Relaxed structures: Hf2GaC

Superlattices of Hf2GaC and Hf2GaB were built with (0001) interfaces. Each has n planes of C and then n of B, and n was varied. Indices refer to the conventional cell of the ordered crystal (R3m). Each stands free: its atoms and lattice relaxed, so the two kinds of layer share one in-plane lattice. The two pure crystals are given unstrained, in the same structure.

Hf4Ga2BC (R3m), 1 + 1 superlattice, relaxed in PBEsol:
{"group": "R3m", "cell": {"a": 3.286, "c": 42.39}, "sites": [["B", "3a", 0, 0, 0.6962], ["C", "3a", 0, 0, 0.1959], ["Ga", "3a", 0, 0, 0.2789], ["Ga", "3a", 0, 0, 0.7809], ["Hf", "3a", 0, 0, 0.394], ["Hf", "3a", 0, 0, 0.5009], ["Hf", "3a", 0, 0, 0.8924], ["Hf", "3a", 0, 0, 0.9992]]}

Hf4Ga2BC (R3m), 1 + 1 superlattice, relaxed in r2SCAN+SOC:
{"group": "R3m", "cell": {"a": 3.309, "c": 42.566}, "sites": [["B", "3a", 0, 0, 0.6961], ["C", "3a", 0, 0, 0.1958], ["Ga", "3a", 0, 0, 0.279], ["Ga", "3a", 0, 0, 0.7809], ["Hf", "3a", 0, 0, 0.3939], ["Hf", "3a", 0, 0, 0.5009], ["Hf", "3a", 0, 0, 0.8925], ["Hf", "3a", 0, 0, 0.9994]]}

Hf4Ga2BC (R3m), 1 + 1 superlattice, relaxed in HSE06:
{"group": "R3m", "cell": {"a": 3.315, "c": 42.948}, "sites": [["B", "3a", 0, 0, 0.6961], ["C", "3a", 0, 0, 0.1958], ["Ga", "3a", 0, 0, 0.2788], ["Ga", "3a", 0, 0, 0.7809], ["Hf", "3a", 0, 0, 0.3936], ["Hf", "3a", 0, 0, 0.5014], ["Hf", "3a", 0, 0, 0.8922], ["Hf", "3a", 0, 0, 0.9997]]}

Hf4Ga2BC (R3m), 2 + 2 superlattice, relaxed in r2SCAN:
{"group": "R3m", "cell": {"a": 3.312, "c": 85.126}, "sites": [["B", "3a", 0, 0, 0.6525], ["B", "3a", 0, 0, 0.9014], ["C", "3a", 0, 0, 0.1516], ["C", "3a", 0, 0, 0.4026], ["Ga", "3a", 0, 0, 0.11], ["Ga", "3a", 0, 0, 0.361], ["Ga", "3a", 0, 0, 0.6101], ["Ga", "3a", 0, 0, 0.859], ["Hf", "3a", 0, 0, 0.0008], ["Hf", "3a", 0, 0, 0.0542], ["Hf", "3a", 0, 0, 0.2499], ["Hf", "3a", 0, 0, 0.3036], ["Hf", "3a", 0, 0, 0.499], ["Hf", "3a", 0, 0, 0.5525], ["Hf", "3a", 0, 0, 0.75], ["Hf", "3a", 0, 0, 0.8032]]}

Hf4Ga2BC (R3m), 2 + 2 superlattice, relaxed in PBEsol:
{"group": "R3m", "cell": {"a": 3.286, "c": 84.66}, "sites": [["B", "3a", 0, 0, 0.6524], ["B", "3a", 0, 0, 0.9014], ["C", "3a", 0, 0, 0.1515], ["C", "3a", 0, 0, 0.4025], ["Ga", "3a", 0, 0, 0.11], ["Ga", "3a", 0, 0, 0.361], ["Ga", "3a", 0, 0, 0.6101], ["Ga", "3a", 0, 0, 0.8591], ["Hf", "3a", 0, 0, 0.0009], ["Hf", "3a", 0, 0, 0.0543], ["Hf", "3a", 0, 0, 0.25], ["Hf", "3a", 0, 0, 0.3035], ["Hf", "3a", 0, 0, 0.4991], ["Hf", "3a", 0, 0, 0.5524], ["Hf", "3a", 0, 0, 0.7501], ["Hf", "3a", 0, 0, 0.8033]]}

Hf2GaB (R3m), relaxed in PBEsol:
{"group": "R3m", "cell": {"a": 3.349, "c": 21.113}, "sites": [["B", "3a", 0, 0, 0.3924], ["Ga", "3a", 0, 0, 0.5598], ["Hf", "3a", 0, 0, 0.7874], ["Hf", "3a", 0, 0, 0.9989]]}

Hf2GaB (R3m), relaxed in HSE06:
{"group": "R3m", "cell": {"a": 3.378, "c": 21.523}, "sites": [["B", "3a", 0, 0, 0.3923], ["Ga", "3a", 0, 0, 0.5598], ["Hf", "3a", 0, 0, 0.0001], ["Hf", "3a", 0, 0, 0.7863]]}
